Relaxed structures: SrCuGe

Films of SrCuGe with (110) faces were cut to different thicknesses. Each has the bulk's composition, and bare surfaces. Indices refer to the conventional cell of the ordered crystal (I41md). The in-plane lattice was held at the bulk's, and all atoms relaxed.

SrCuGe (I41md), relaxed in r2SCAN:
{"group": "I4_1md", "cell": {"a": 4.34, "c": 14.592}, "sites": [["Cu", "4a", 0, 0, 0.335], ["Ge", "4a", 0, 0, 0.1669], ["Sr", "4a", 0, 0, 0.7496]]}

SrCuGe (I41md), relaxed in PBEsol:
{"group": "I4_1md", "cell": {"a": 4.293, "c": 14.481}, "sites": [["Cu", "4a", 0, 0, 0.335], ["Ge", "4a", 0, 0, 0.1669], ["Sr", "4a", 0, 0, 0.7496]]}

SrCuGe (I41md), relaxed in r2SCAN+D3(BJ):
{"group": "I4_1md", "cell": {"a": 4.307, "c": 14.52}, "sites": [["Cu", "4a", 0, 0, 0.335], ["Ge", "4a", 0, 0, 0.1669], ["Sr", "4a", 0, 0, 0.7496]]}

The (110) surface of SrCuGe (I41md), 4.6 Å film, relaxed in r2SCAN:
9
Lattice="7.9157 -0.0089 0 -2.3723 5.6595 0 0 0 16.0353" pbc="T T F"
Sr 2.736 3.186 6.225
Ge 4.909 0.895 6.867
Cu 2.805 0.007 7.148
Ge 0.72 0.302 8.018
Sr -1.066 2.88 8.018
Cu 4.141 5.063 8.018
Cu 1.972 1.996 8.887
Ge 4.08 2.873 9.168
Sr 1.817 5.376 9.81

The (110) surface of SrCuGe (I41md), 4.6 Å film, relaxed in PBEsol:
9
Lattice="7.8506 -0.0005 0 -2.3468 5.5987 0 0 0 16.0353" pbc="T T F"
Sr 2.692 3.162 6.243
Ge 4.877 0.927 6.883
Cu 0.445 5.597 7.158
Ge 0.701 0.294 8.018
Sr -1.033 2.858 8.018
Cu 4.093 5.007 8.018
Cu 1.957 1.992 8.878
Ge 4.081 2.828 9.152
Sr 1.796 5.301 9.792

The (110) surface of SrCuGe (I41md), 4.6 Å film, relaxed in r2SCAN+D3(BJ):
9
Lattice="7.8721 -0.0028 0 -2.3549 5.618 0 0 0 16.0353" pbc="T T F"
Sr 2.713 3.166 6.218
Ge 4.887 0.9 6.86
Cu 2.794 -0.001 7.14
Ge 0.718 0.301 8.018
Sr -1.053 2.861 8.018
Cu 4.118 5.028 8.018
Cu 1.959 1.993 8.896
Ge 4.068 2.853 9.175
Sr 1.805 5.333 9.817

The (110) surface of SrCuGe (I41md), 6.1 Å film, relaxed in r2SCAN:
12
Lattice="7.9157 -0.0089 0 -2.3723 5.6595 0 0 0 17.5529" pbc="T T F"
Sr 2.831 2.786 6.477
Ge 5.097 0.349 6.59
Cu 0.514 5.354 6.73
Sr 6.694 2.823 7.861
Ge 1.038 0.48 7.988
Cu 4.374 5.138 8.041
Cu 1.602 2.313 9.512
Ge 3.81 3.305 9.565
Sr 3.922 -0.003 9.692
Cu 5.658 2.52 10.823
Ge -0.047 3.183 10.963
Sr -2.313 5.62 11.075

The (110) surface of SrCuGe (I41md), 6.1 Å film, relaxed in PBEsol:
12
Lattice="7.8506 -0.0005 0 -2.3468 5.5987 0 0 0 17.5529" pbc="T T F"
Sr 2.795 2.766 6.503
Ge 5.062 0.386 6.598
Cu 0.524 5.277 6.764
Sr 6.645 2.798 7.872
Ge 1.032 0.454 8.027
Cu 4.338 5.097 8.055
Cu 1.586 2.298 9.497
Ge 3.784 3.254 9.525
Sr 1.546 5.597 9.68
Cu 5.623 2.477 10.789
Ge -0.037 3.185 10.954
Sr -2.304 5.565 11.05

The (110) surface of SrCuGe (I41md), 6.1 Å film, relaxed in r2SCAN+D3(BJ):
12
Lattice="7.8721 -0.0028 0 -2.3549 5.618 0 0 0 17.5529" pbc="T T F"
Sr 2.815 2.769 6.464
Ge 5.072 0.362 6.577
Cu 0.517 5.303 6.732
Sr 6.66 2.809 7.861
Ge 1.035 0.475 7.996
Cu 4.349 5.109 8.042
Cu 1.59 2.301 9.511
Ge 3.794 3.283 9.557
Sr 3.901 0.001 9.692
Cu 5.63 2.493 10.821
Ge -0.041 3.172 10.976
Sr -2.299 5.579 11.089

The (110) surface of SrCuGe (I41md), 7.6 Å film, relaxed in r2SCAN:
15
Lattice="7.9157 -0.0089 0 -2.3723 5.6595 0 0 0 19.0705" pbc="T T F"
Ge 5.107 0.29 6.526
Sr 2.853 2.744 6.489
Cu 0.502 5.332 6.717
Ge 1.047 0.475 8.018
Sr 6.691 2.804 7.958
Cu 4.427 5.125 7.958
Sr 3.966 -0.001 9.535
Cu 1.602 2.335 9.535
Ge 3.894 3.295 9.535
Cu 5.572 2.393 11.112
Ge -0.113 3.243 11.053
Sr 5.504 5.634 11.112
Cu 0.596 5.109 12.353
Ge 4.974 0.608 12.544
Sr 2.77 2.94 12.581

The (110) surface of SrCuGe (I41md), 7.6 Å film, relaxed in PBEsol:
15
Lattice="7.8506 -0.0005 0 -2.3468 5.5987 0 0 0 19.0705" pbc="T T F"
Sr 2.809 2.74 6.531
Ge 5.071 0.338 6.555
Cu 0.507 5.275 6.742
Ge 1.034 0.47 8.043
Sr 6.637 2.793 7.975
Cu 4.388 5.083 7.985
Sr 3.931 0.002 9.535
Cu 1.593 2.313 9.535
Ge 3.859 3.263 9.535
Ge -0.113 3.207 11.027
Cu 5.527 2.364 11.086
Sr 5.471 5.574 11.096
Cu 0.597 5.061 12.328
Ge 4.969 0.58 12.516
Sr 2.75 2.881 12.54

The (110) surface of SrCuGe (I41md), 7.6 Å film, relaxed in r2SCAN+D3(BJ):
15
Lattice="7.8721 -0.0028 0 -2.3549 5.618 0 0 0 19.0705" pbc="T T F"
Ge 5.083 0.297 6.521
Sr 2.837 2.722 6.482
Cu 0.505 5.279 6.723
Ge 1.046 0.466 8.031
Sr 6.657 2.787 7.955
Cu 4.405 5.091 7.963
Sr 3.95 0.005 9.535
Cu 1.596 2.32 9.535
Ge 3.874 3.275 9.535
Ge -0.112 3.228 11.04
Cu 5.541 2.38 11.107
Sr 5.477 5.601 11.116
Cu 0.586 5.086 12.348
Ge 4.953 0.607 12.549
Sr 2.753 2.923 12.588
